Relaxed structures: SrIn2P2

Films of SrIn2P2 with (11-20) faces were cut to different thicknesses. Each has the bulk's composition, and bare surfaces. The in-plane lattice was held at the bulk's, and all atoms relaxed.

SrIn2P2 (P63/mmc), relaxed in PBE (VASP):
{"group": "P6_3/mmc", "cell": {"a": 4.154, "c": 18.037}, "sites": [["In", "4f", "1/3", "2/3", 0.6718], ["P", "4f", "1/3", "2/3", 0.1082], ["Sr", "2a", 0, 0, 0]]}

The (11-20) surface of SrIn2P2 (P63/mmc), 4.1 Å film, relaxed in PBE (VASP):
20
Lattice="18.0381 0 0 0 7.1948 0 0 0 15.0734" pbc="T T F"
P 10.806 1.242 6.495
P 16.251 1.242 6.495
Sr 0 3.597 6.535
Sr 9.019 3.597 6.535
P 1.787 5.953 6.495
P 7.232 5.953 6.495
In 3.13 0.77 7.172
In 5.889 0.77 7.172
In 12.149 6.425 7.172
In 14.908 6.425 7.172
In 12.149 2.827 7.901
In 14.908 2.827 7.901
In 3.13 4.368 7.901
In 5.889 4.368 7.901
Sr 0 0 8.538
Sr 9.019 0 8.538
P 1.787 2.356 8.579
P 7.232 2.356 8.579
P 10.806 4.839 8.579
P 16.251 4.839 8.579

The (11-20) surface of SrIn2P2 (P63/mmc), 6.2 Å film, relaxed in PBE (VASP):
30
Lattice="18.0381 0 0 0 7.1948 0 0 0 17.1468" pbc="T T F"
P 10.892 1.33 6.42
P 16.165 1.33 6.42
P 1.873 5.865 6.42
P 7.146 5.865 6.42
Sr 0 3.597 6.488
Sr 9.019 3.597 6.488
In 3.112 0.774 6.828
In 5.907 0.774 6.828
In 12.131 6.42 6.828
In 14.926 6.42 6.828
Sr 0 0 8.573
Sr 9.019 0 8.573
In 12.082 2.333 8.573
In 14.976 2.333 8.573
P 1.938 2.415 8.573
P 7.081 2.415 8.573
P 10.957 4.78 8.573
P 16.1 4.78 8.573
In 3.063 4.862 8.573
In 5.956 4.862 8.573
In 3.112 0.774 10.319
In 5.907 0.774 10.319
In 12.131 6.42 10.319
In 14.926 6.42 10.319
P 10.892 1.33 10.727
P 16.165 1.33 10.727
Sr 0 3.597 10.659
Sr 9.019 3.597 10.659
P 1.873 5.865 10.727
P 7.146 5.865 10.727

The (11-20) surface of SrIn2P2 (P63/mmc), 8.3 Å film, relaxed in PBE (VASP):
40
Lattice="18.0381 0 0 0 7.1948 0 0 0 19.2202" pbc="T T F"
P 10.864 1.318 6.451
P 16.194 1.318 6.451
Sr 0 3.597 6.541
Sr 9.019 3.597 6.541
P 1.845 5.876 6.451
P 7.175 5.876 6.451
In 3.123 0.747 6.969
In 5.896 0.747 6.969
In 12.142 6.447 6.969
In 14.915 6.447 6.969
Sr 0 0 8.49
Sr 9.019 0 8.49
P 1.927 2.398 8.544
P 7.092 2.398 8.544
In 12.109 2.42 8.454
In 14.948 2.42 8.454
In 3.09 4.775 8.454
In 5.929 4.775 8.454
P 10.946 4.797 8.544
P 16.111 4.797 8.544
P 10.946 1.2 10.676
P 16.111 1.2 10.676
Sr 0 3.597 10.73
Sr 9.019 3.597 10.73
P 1.927 5.995 10.676
P 7.092 5.995 10.676
In 3.09 1.178 10.766
In 5.929 1.178 10.766
In 12.109 6.017 10.766
In 14.948 6.017 10.766
In 12.142 2.85 12.251
In 14.915 2.85 12.251
In 3.123 4.345 12.251
In 5.896 4.345 12.251
Sr 0 0 12.679
Sr 9.019 0 12.679
P 1.845 2.279 12.769
P 7.175 2.279 12.769
P 10.864 4.916 12.769
P 16.194 4.916 12.769
